Relaxed structures: Sr2Zn2GeSn

In Sr2Zn2GeSn, one Ge atom in 4 was replaced by Al or Si. All runs used one cell of 24 atoms, in which the atoms and the lattice relaxed.

Sr2Zn2GeSn (P-6m2), relaxed in r2SCAN+D3(BJ)-ATM:
{"group": "P-6m2", "cell": {"a": 4.465, "c": 9.025}, "sites": [["Ge", "1c", "1/3", "2/3", 0], ["Sn", "1b", 0, 0, 0.5], ["Sr", "2i", "2/3", "1/3", 0.2419], ["Zn", "1a", 0, 0, 0], ["Zn", "1d", "1/3", "2/3", 0.5]]}

Al substituting for Ge in Sr2Zn2GeSn (P-6m2), 1 in 4, relaxed in r2SCAN:
{"group": "P-6m2", "cell": {"a": 8.987, "c": 9.167}, "sites": [["Al", "1a", 0, 0, 0], ["Ge", "3j", 0.5009, 0.0018, 0], ["Sn", "1d", "1/3", "2/3", 0.5], ["Sn", "3k", 0.3342, 0.1671, 0.5], ["Sr", "2i", "2/3", "1/3", 0.2368], ["Sr", "6n", 0.1681, 0.3362, 0.2408], ["Zn", "1b", 0, 0, 0.5], ["Zn", "1c", "1/3", "2/3", 0], ["Zn", "3j", 0.3298, 0.1649, 0], ["Zn", "3k", 0.5005, 0.001, 0.5]]}

Al substituting for Ge in Sr2Zn2GeSn (P-6m2), 1 in 4, relaxed in PBEsol:
{"group": "P-6m2", "cell": {"a": 8.966, "c": 8.862}, "sites": [["Al", "1a", 0, 0, 0], ["Ge", "3j", 0.501, 0.002, 0], ["Sn", "1d", "1/3", "2/3", 0.5], ["Sn", "3k", 0.3334, 0.1667, 0.5], ["Sr", "2i", "2/3", "1/3", 0.2376], ["Sr", "6n", 0.1686, 0.3372, 0.2405], ["Zn", "1b", 0, 0, 0.5], ["Zn", "1c", "1/3", "2/3", 0], ["Zn", "3j", 0.3306, 0.1653, 0], ["Zn", "3k", 0.5005, 0.0009, 0.5]]}

Si substituting for Ge in Sr2Zn2GeSn (P-6m2), 1 in 4, relaxed in r2SCAN:
{"group": "P-6m2", "cell": {"a": 8.943, "c": 9.126}, "sites": [["Ge", "3j", 0.5001, 0.0001, 0], ["Si", "1a", 0, 0, 0], ["Sn", "1d", "1/3", "2/3", 0.5], ["Sn", "3k", 0.3334, 0.1667, 0.5], ["Sr", "2i", "2/3", "1/3", 0.2403], ["Sr", "6n", 0.1669, 0.3338, 0.2418], ["Zn", "1b", 0, 0, 0.5], ["Zn", "1c", "1/3", "2/3", 0], ["Zn", "3j", 0.3286, 0.1643, 0], ["Zn", "3k", 0.5, 0.0001, 0.5]]}

Si substituting for Ge in Sr2Zn2GeSn (P-6m2), 1 in 4, relaxed in PBEsol:
{"group": "P-6m2", "cell": {"a": 8.881, "c": 8.953}, "sites": [["Ge", "3j", 0.5001, 0.0002, 0], ["Si", "1a", 0, 0, 0], ["Sn", "1d", "1/3", "2/3", 0.5], ["Sn", "3k", 0.3334, 0.1667, 0.5], ["Sr", "2i", "2/3", "1/3", 0.2396], ["Sr", "6n", 0.1667, 0.3335, 0.2408], ["Zn", "1b", 0, 0, 0.5], ["Zn", "1c", "1/3", "2/3", 0], ["Zn", "3j", 0.3286, 0.1643, 0], ["Zn", "3k", 0, 0.5, 0.5]]}

Si substituting for Ge in Sr2Zn2GeSn (P-6m2), 1 in 4, relaxed in r2SCAN+D3(BJ)-ATM:
{"group": "P-6m2", "cell": {"a": 8.915, "c": 9.033}, "sites": [["Ge", "3j", 0.5001, 0.0001, 0], ["Si", "1a", 0, 0, 0], ["Sn", "1d", "1/3", "2/3", 0.5], ["Sn", "3k", 0.3334, 0.1667, 0.5], ["Sr", "2i", "2/3", "1/3", 0.2404], ["Sr", "6n", 0.1669, 0.3338, 0.2419], ["Zn", "1b", 0, 0, 0.5], ["Zn", "1c", "1/3", "2/3", 0], ["Zn", "3j", 0.3286, 0.1643, 0], ["Zn", "3k", 0.5, 0.0001, 0.5]]}
